Relaxed structures: InGaAl2N4

In InGaAl2N4, one Ga atom in 4 was replaced by Mg, Si or Ge. All runs used one cell of 32 atoms, in which the atoms and the lattice relaxed.

Mg substituting for Ga in InGaAl2N4 (Pm), 1 in 4, spin-polarized, relaxed in PBEsol (VASP):
32
Lattice="-5.2937 0 5.596 5.306 0 5.6074 5.2998 6.4406 0.0057" pbc="T T T"
N 3.389 4.83 0.825
In 2.622 3.211 1.908
N 5.771 6.436 1.871
Al 0.008 0.015 3.76
N -1.867 0.081 3.823
N 3.433 3.139 3.829
Al -0.016 3.236 3.774
Al 5.308 3.205 3.765
N 8.664 6.437 3.863
Ga -2.655 1.608 4.656
N 0.659 1.62 4.667
Ga 2.645 1.613 4.661
N 0.551 4.83 4.655
Mg 2.631 4.83 4.654
N 5.952 4.83 4.667
Ga 7.939 4.83 4.679
N -1.877 1.614 6.399
N 3.423 1.606 6.404
Al 0 1.614 6.5
Al 5.3 1.606 6.506
Al -0.019 4.83 6.479
N 3.461 4.83 6.471
Al 5.305 4.83 6.519
N 0.477 0.012 7.482
In 2.628 0.009 7.509
N 0.478 3.225 7.467
In 2.629 3.225 7.478
N 5.777 3.208 7.487
In 2.629 6.436 7.478
Al 5.29 6.425 9.381
N 3.37 3.224 9.459
N 0.665 1.6 10.268

Si substituting for Ga in InGaAl2N4 (Pm), 1 in 4, relaxed in PBEsol (VASP):
32
Lattice="-5.2282 0 5.609 5.255 0 5.6342 5.2416 6.4103 0.0126" pbc="T T T"
N 3.4 4.808 0.78
N 0.423 0.006 1.901
In 2.605 3.222 1.889
Al 0.043 3.192 3.765
Al 5.241 3.226 3.799
Al 5.241 6.39 3.799
N 3.39 0.009 3.875
N 3.298 3.34 3.937
N 3.298 6.275 3.937
Ga -2.62 1.6 4.683
N 0.635 1.59 4.679
Ga 2.622 1.605 4.696
N 0.831 4.808 4.688
Si 2.653 4.808 4.7
N 5.899 4.808 4.695
Ga 7.882 4.808 4.689
N 3.327 4.808 6.3
N -1.873 1.595 6.422
N 3.368 1.61 6.434
Al -0.015 1.598 6.531
Al 5.227 1.607 6.543
Al 0.02 4.808 6.543
Al 5.223 4.808 6.517
N 0.437 3.199 7.522
In 2.608 3.215 7.528
N 5.688 3.221 7.509
In 2.608 6.401 7.528
N 5.688 6.394 7.509
In 7.86 6.394 7.523
Al 0.056 0.013 9.387
N 3.403 3.196 9.497
N 0.649 1.615 10.301

Ge substituting for Ga in InGaAl2N4 (Pm), 1 in 4, relaxed in PBEsol (VASP):
32
Lattice="-5.2651 0 5.6262 5.2806 0 5.6407 5.2729 6.4391 0.0072" pbc="T T T"
N 3.402 4.829 0.793
N 0.438 0.003 1.897
In 2.613 3.224 1.881
Al 0.013 3.201 3.772
Al 5.291 3.227 3.796
Al 5.291 6.432 3.796
N 3.389 0.002 3.88
N 3.355 3.269 3.901
N 3.355 6.39 3.901
Ga -2.639 1.621 4.697
N 0.642 1.605 4.69
Ga 2.634 1.599 4.704
N 0.72 4.829 4.696
Ge 2.656 4.829 4.697
N 5.922 4.829 4.7
Ga 7.922 4.829 4.697
N -1.882 1.603 6.434
N 3.391 1.617 6.441
N 3.376 4.829 6.393
Al -0.019 1.609 6.542
Al 5.254 1.611 6.549
Al 5.269 4.829 6.541
Al -0.01 4.829 6.566
In -2.656 0.005 7.535
N 0.445 3.216 7.53
In 2.616 3.215 7.543
N 5.721 3.226 7.524
N 5.721 6.433 7.524
In 7.894 6.435 7.521
Al 0.02 0.018 9.405
N 3.397 3.217 9.514
N 0.65 1.614 10.324
